Monoclinic C13H10N4Te5 from first principles

C13H10N4Te5 was built from C13H10N4O5 (C2) by replacing O by Te.

How was it computed?
The geometry is from r2SCAN+D3(BJ) (our DFT code, 500 eV cutoff) under symmetry constraints. Single-point runs followed with the hybrid HSE06+D3(BJ) (our DFT code).

Computing times, on virtual CPUs of a shared AMD EPYC server
Method | k-points | One run
r2SCAN+D3(BJ) (our DFT code) | 4×3×4 | 2.3 min on 1 CPU
r2SCAN+D3(BJ) (VASP) | 4×3×4 | not given
r2SCAN+D3(BJ)-ATM (our DFT code) | 4×3×4 | 70 s on 2 CPUs
RS-DDH (our DFT code) | 2×2×2 | 62 s on 2 CPUs
HSE06+D3(BJ) (our DFT code) | 3×3×3 | 72 s on 6 CPUs
One run is the wall time to compute the 32-atom cell from scratch, at fixed geometry with those k-points, plus any analysis of its bands, orbitals and charges, which differs between methods. One run of RS-DDH (our DFT code) leaves out the run for its permittivity. Semilocal runs correct the energies, forces and stresses of HSE06+D3(BJ) (our DFT code) for a coarse k-mesh, and a single run's time leaves them out.

An atom moved by 1.4 Å as the cell relaxed, so its bonds may not be those that it was built with. The cell's proportions changed by 53% as it relaxed. Spin-orbit coupling is left out of the properties listed below, though the crystal holds Te. The formation energy's elemental references include diamond-cubic C. The HSE06+D3(BJ) k-mesh is coarse, which can put its gap about 0.05 eV off.

What does the calculation predict?
Method | Band gap (eV) | Formation energy (eV/atom) | Volume per atom (Å³) | Harmonic-mean hole mass (m_e)
r2SCAN+D3(BJ) | 1.37 | 0.139 | 14.73 | 1.22
HSE06+D3(BJ) | 1.88 | n/a | n/a | 1.18

In r2SCAN+D3(BJ) the gap is indirect; the valence edge is mainly Te p. The hybrid RS-DDH in our DFT code disagrees on the band gap, giving 2.37 eV. The machine-learned potential SevenNet-l3i5+D3(BJ) has no result, as it relaxes the crystal to another structure.

What is known of its stability?
In r2SCAN+D3(BJ) it is unstable against its elements.

Where are the atoms?
The crystal is monoclinic, C2 (No. 5), with a = 19.310 Å, b = 6.644 Å, c = 7.855 Å, β = 110.7°. Its sites are H 4c (0.0198, 0.221, 0.369), 4c (0.2670, 0.656, 0.213), 4c (0.2287, 0.426, 0.410), 4c (0.1857, 0.852, 0.276), 4c (0.0568, 0.823, 0.103); C 4c (0.0983, 0.033, 0.305), 4c (0.0758, 0.162, 0.415), 4c (0.1260, 0.217, 0.587), 4c (0.1954, 0.123, 0.651), 4c (0.2835, 0.493, 0.460), 4c (0.3308, 0.450, 0.635), 2a (0, 0.074, 0); N 4c (0.0488, 0.968, 0.133), 4c (0.1048, 0.363, 0.688); Te 2a (0, 0.396, 0), 4c (0.4252, 0.132, 0.449), 4c (0.3511, 0.861, 0.029).